Relaxed structures: HfPdTe4

In HfPdTe4, one Te atom in 16 (next to 3 Pd) was replaced by P, Cl or I. All runs used one cell of 24 atoms, in which the atoms and the lattice relaxed.

HfPdTe4 (P-3m1), relaxed in r2SCAN+rVV10:
{"group": "P-3m1", "cell": {"a": 3.994, "c": 12.236}, "sites": [["Hf", "1b", 0, 0, 0.5], ["Pd", "1a", 0, 0, 0], ["Te", "2d", "1/3", "2/3", 0.3581], ["Te", "2d", "1/3", "2/3", 0.8881]]}

HfPdTe4 (P-3m1), relaxed in rVV10:
{"group": "P-3m1", "cell": {"a": 4.062, "c": 12.203}, "sites": [["Hf", "1b", 0, 0, 0.5], ["Pd", "1a", 0, 0, 0], ["Te", "2d", "1/3", "2/3", 0.3561], ["Te", "2d", "1/3", "2/3", 0.885]]}

P substituting for Te (next to 3 Pd) in HfPdTe4 (P-3m1), 1 in 16, relaxed in r2SCAN+rVV10 (doubtful):
{"group": "P3m1", "cell": {"a": 7.955, "c": 12.126}, "sites": [["Hf", "1b", "1/3", "2/3", 0.4981], ["Hf", "3d", 0.3324, 0.1662, 0.4982], ["P", "1a", 0, 0, 0.0836], ["Pd", "1b", "1/3", "2/3", 0.0054], ["Pd", "3d", 0.3255, 0.1628, 0.0051], ["Te", "1a", 0, 0, 0.6422], ["Te", "1c", "2/3", "1/3", 0.3556], ["Te", "1c", "2/3", "1/3", 0.8905], ["Te", "3d", 0.166, 0.332, 0.8927], ["Te", "3d", 0.1663, 0.3327, 0.3536], ["Te", "3d", 0.5003, 0.0007, 0.6414], ["Te", "3d", 0.5004, 0.0007, 0.1172]]}

P substituting for Te (next to 3 Pd) in HfPdTe4 (P-3m1), 1 in 16, relaxed in rVV10:
{"group": "P3m1", "cell": {"a": 8.076, "c": 12.193}, "sites": [["Hf", "1b", "1/3", "2/3", 0.4987], ["Hf", "3d", 0.3323, 0.1661, 0.4986], ["P", "1a", 0, 0, 0.086], ["Pd", "1b", "1/3", "2/3", 0.0044], ["Pd", "3d", 0.3243, 0.1621, 0.005], ["Te", "1a", 0, 0, 0.6438], ["Te", "1c", "2/3", "1/3", 0.3551], ["Te", "1c", "2/3", "1/3", 0.8889], ["Te", "3d", 0.1661, 0.3321, 0.8892], ["Te", "3d", 0.1663, 0.3326, 0.3529], ["Te", "3d", 0.5002, 0.0004, 0.1191], ["Te", "3d", 0.5004, 0.0008, 0.6429]]}

Cl substituting for Te (next to 3 Pd) in HfPdTe4 (P-3m1), 1 in 16, relaxed in r2SCAN+rVV10:
{"group": "P3m1", "cell": {"a": 7.932, "c": 12.379}, "sites": [["Cl", "1a", 0, 0, 0.1116], ["Hf", "1b", "1/3", "2/3", 0.5006], ["Hf", "3d", 0.3329, 0.1664, 0.4984], ["Pd", "1b", "1/3", "2/3", 0.0016], ["Pd", "3d", 0.3359, 0.168, 0.0004], ["Te", "1a", 0, 0, 0.64], ["Te", "1c", "2/3", "1/3", 0.3573], ["Te", "1c", "2/3", "1/3", 0.8961], ["Te", "3d", 0.1673, 0.3345, 0.888], ["Te", "3d", 0.1675, 0.335, 0.358], ["Te", "3d", 0.5004, 0.0009, 0.1125], ["Te", "3d", 0.5011, 0.0022, 0.6404]]}

Cl substituting for Te (next to 3 Pd) in HfPdTe4 (P-3m1), 1 in 16, relaxed in rVV10:
{"group": "P3m1", "cell": {"a": 8.064, "c": 12.324}, "sites": [["Cl", "1a", 0, 0, 0.1152], ["Hf", "1b", "1/3", "2/3", 0.5006], ["Hf", "3d", 0.3327, 0.1664, 0.4985], ["Pd", "1b", "1/3", "2/3", 0.001], ["Pd", "3d", 0.3359, 0.1679, 0.0001], ["Te", "1a", 0, 0, 0.6424], ["Te", "1c", "2/3", "1/3", 0.3551], ["Te", "1c", "2/3", "1/3", 0.8913], ["Te", "3d", 0.1668, 0.3337, 0.8851], ["Te", "3d", 0.1675, 0.335, 0.356], ["Te", "3d", 0.5003, 0.0006, 0.1155], ["Te", "3d", 0.5012, 0.0024, 0.643]]}

I substituting for Te (next to 3 Pd) in HfPdTe4 (P-3m1), 1 in 16, relaxed in r2SCAN+rVV10:
{"group": "P3m1", "cell": {"a": 7.977, "c": 12.507}, "sites": [["Hf", "1b", "1/3", "2/3", 0.5056], ["Hf", "3d", 0.3338, 0.1669, 0.5025], ["I", "1a", 0, 0, 0.1246], ["Pd", "1b", "1/3", "2/3", 0.9951], ["Pd", "3d", 0.3369, 0.1685, 0.9945], ["Te", "1a", 0, 0, 0.6414], ["Te", "1c", "2/3", "1/3", 0.3624], ["Te", "1c", "2/3", "1/3", 0.8899], ["Te", "3d", 0.1674, 0.3348, 0.8833], ["Te", "3d", 0.1682, 0.3364, 0.3653], ["Te", "3d", 0.5002, 0.0005, 0.1051], ["Te", "3d", 0.5013, 0.0026, 0.6431]]}

I substituting for Te (next to 3 Pd) in HfPdTe4 (P-3m1), 1 in 16, relaxed in rVV10:
{"group": "P3m1", "cell": {"a": 8.112, "c": 12.434}, "sites": [["Hf", "1b", "1/3", "2/3", 0.5048], ["Hf", "3d", 0.3338, 0.1669, 0.5015], ["I", "1a", 0, 0, 0.127], ["Pd", "1b", "1/3", "2/3", 0.996], ["Pd", "3d", 0.337, 0.1685, 0.9953], ["Te", "1a", 0, 0, 0.6428], ["Te", "1c", "2/3", "1/3", 0.359], ["Te", "1c", "2/3", "1/3", 0.8862], ["Te", "3d", 0.1673, 0.3346, 0.8812], ["Te", "3d", 0.1683, 0.3367, 0.3623], ["Te", "3d", 0.5001, 0.0002, 0.1097], ["Te", "3d", 0.5013, 0.0027, 0.6448]]}
